Computed properties of Lu3ScIn2F14 (Imm2)

This crystal was modelled from Sc2InF7 (Cmmm) by replacing 75% of the Sc by Lu in an ordered pattern.

How was it computed?
We optimised the atoms and lattice with plane-wave r2SCAN in VASP, keeping the symmetry. We then ran the hybrid HSE06 (VASP) on the result. For comparison we relaxed it with PBEsol (VASP).

Computing times, on virtual CPUs of a shared Intel Xeon server
Method | k-points | One run
r2SCAN (VASP) | 4×4×4 | 6.6 min on 16 CPUs
PBEsol (VASP) | 4×4×4 | 4.5 min on 8 CPUs
HSE06 (VASP) | 2×2×2 | 14 min on 16 CPUs
One run is the wall time to compute the 20-atom cell from scratch, at fixed geometry with those k-points, plus any analysis of its bands, orbitals and charges, which differs between methods.

Optical values are for the mean permittivity over polarisations, from direct transitions, broadened by 0.1 eV or more, and lack excitons, local fields and phonons. They have a k-mesh of their own (6×6×6), which can leave them a few per cent off. For HSE06 they come from the transitions of r2SCAN, all moved by the difference between the direct gaps, which can jump by a few tenths of an eV where that gap changes its k-point or its bands. The onset of absorption is not the band gap. In tests on known crystals, it was typically 23% too low in PBEsol and 8% too low in r2SCAN, but 9% too high with the hybrid HSE06. In tests on transparent crystals, the index at 589 nm was typically 11% too high in PBEsol and 6% too high in r2SCAN, and 3 or 4% off with the hybrid HSE06.

Where are the atoms?
The crystal is orthorhombic, Imm2 (No. 44), with a = 6.817 Å, b = 8.457 Å, c = 11.032 Å. Its sites are F 2a (0, 0, 0.0080), 2b (1/2, 0, 0.4983), 4d (0, 0.249, 0.7957), 4d (0, 0.243, 0.2023), 4c (0.302, 0, 0.1448), 4c (0.187, 0, 0.6452), 4c (0.313, 0, 0.8576), 4c (0.182, 0, 0.3518); Lu 2b (1/2, 0, 0.3035), 2a (0, 0, 0.8126), 2b (0, 1/2, 0.1931); Sc 2a (0, 0, 0.1931); In 4d (0, 0.241, 0.4983).

What does the calculation predict?
Band gap (eV): r2SCAN gives 4.32, HSE06 gives 5.06, PBEsol gives 4.04
Formation energy (eV/atom): r2SCAN gives −3.831, PBEsol gives −3.529
Volume per atom (Å³): r2SCAN gives 15.90, PBEsol gives 15.73
Onset of strong absorption (10 per μm), in eV: r2SCAN gives 4.83, HSE06 gives 5.55, PBEsol gives 4.52
Reflectance at 589 nm (%): r2SCAN gives 6.5, HSE06 gives 5.8, PBEsol gives 7.7

In r2SCAN the gap is indirect; the valence edge is mainly In s and F p; the conduction edge is mainly In p.

What is known of its stability?
At 0 K, the machine-learned potential SevenNet-0 finds a vibration that is very soft or unstable.